Orthorhombic GaBP2 from first principles

GaBP2 was derived from AlBN2 (Aem2; itself made from BN by substitution) by replacing Al by Ga, then replacing N by P.

How was it computed?
We optimised the atoms and lattice with plane-wave r2SCAN+rVV10 in VASP, keeping the symmetry. We then ran the hybrid PBE0 (PySCF) and LDA (Quantum ESPRESSO) on the result. For comparison we relaxed it with rev-vdW-DF2 (VASP).

Computing times, on virtual CPUs of a shared Intel Xeon server
Method | k-points | One run
r2SCAN+rVV10 (VASP) | 4×5×5 | not given
rev-vdW-DF2 (VASP) | 4×5×5 | not given
LDA (Quantum ESPRESSO) | 4×5×5 | 3.4 min on 2 CPUs
r2SCAN (VASP) | 4×5×5 | not given
PBE0 (PySCF) | 2×3×3 | not given
One run is the wall time to compute the 8-atom cell from scratch, at fixed geometry with those k-points, plus any analysis of its bands, orbitals and charges, which differs between methods.

A machine-learned potential finds that this structure, once disturbed, distorts and gains at least 402 meV per atom. The PBE0 k-mesh misses a band edge, which was reached by a step of 0.56 eV along the r2SCAN+rVV10 bands. The formation energy's elemental references include orthorhombic P.

Where are the atoms?
{"space_group": "Aem2 (No. 39)", "abc_angstrom": [7.148, 7.297, 6.047], "angles": [90, 90, 90], "sites": [["B", "4c", 0.1065, 0.25, 0.7473], ["P", "4c", 0.0993, 0.25, 0.0569], ["P", "4c", 0.6582, 0.25, 0.1139], ["Ga", "4c", 0.3663, 0.25, 0.2484]]}

Ga has 3 P at 2.22 to 2.24 Å; B has 3 P at 1.87 Å.

What is known of its stability?
In r2SCAN+rVV10 it is unstable against its elements.

What does the calculation predict?
Property | Method and value
Band gap (eV) | r2SCAN+rVV10 gives 0.21, PBE0 gives 1.23, rev-vdW-DF2 gives 0.00, LDA gives 0.03
Formation energy (eV/atom) | r2SCAN+rVV10 gives 0.029, rev-vdW-DF2 gives 0.095
Volume per atom (Å³) | r2SCAN+rVV10 gives 19.71, rev-vdW-DF2 gives 19.50